Trigonal Cu2SnS3 from first principles

Cu2SnS3 was derived from Cd2SnO3 (P-3m1; itself made from MgZn2O3 by substitution) by replacing O by S, then replacing Cd by Cu.

Method
VASP relaxed the cell in PBEsol, with PBE PAW potentials (S, Cu, Sn_d), a 500 eV cutoff, Gaussian smearing of 0.1 eV. A copy was also relaxed with the machine-learned potential PET-MAD-S 1.6 and LDA (GPAW).

Computing times, on virtual CPUs of a shared AMD EPYC server
Method | k-points | One run
PBEsol (VASP) | 11×11×4 | not given
LDA (GPAW) | 11×11×4 | 2.2 min on 2 CPUs
HSE06 (VASP) | 6×6×2 | not given
PET-MAD-S 1.6 | n/a | under 1 s on 1 CPU
One run is the wall time to compute the 6-atom cell from scratch, at fixed geometry with those k-points, plus any analysis of its bands, orbitals and charges, which differs between methods.

A machine-learned potential finds that this structure, once disturbed, distorts and gains at least 63 meV per atom. The formation energy's elemental references include the S8 molecule. The density of states is a broadened average over interpolated bands, and can be 20% or more from the value at the Fermi level itself.

Properties
Property | Method and value
Formation energy (eV/atom) | PBEsol gives −0.229, PET-MAD-S 1.6 gives −0.257
Volume per atom (Å³) | PBEsol gives 16.35, PET-MAD-S 1.6 gives 16.91, LDA gives 15.88
Bulk modulus (GPa) | PBEsol gives 96
Density of states at E_F (states/eV per atom) | PBEsol gives 0.56, LDA gives 0.54
Shear modulus (GPa) | PBEsol gives 25
Debye temperature from elasticity (K) | PBEsol gives 277

It has no band gap in PBEsol, and the states at the Fermi level are mainly Cu d and S p.

Experiment
A sample of this composition has been made, with a cell that fits Cc (quoted by Chen et al., 2017).

Stability
At 0 K, PET-MAD-S 1.6 finds it unstable, with imaginary vibration at the zone centre (down to 67i cm⁻¹).

Structure
The crystal is trigonal (P-3m1). Its primitive cell in POSCAR format:
Cu2SnS3
1.0
3.6179 0 0
-1.809 3.1332 0
0 0 8.6517
S Cu Sn
3 2 1
Direct
0.3333 0.6667 0.194
0.6667 0.3333 0.806
0 0 0.5
0.3333 0.6667 0.6419
0.6667 0.3333 0.3581
0 0 0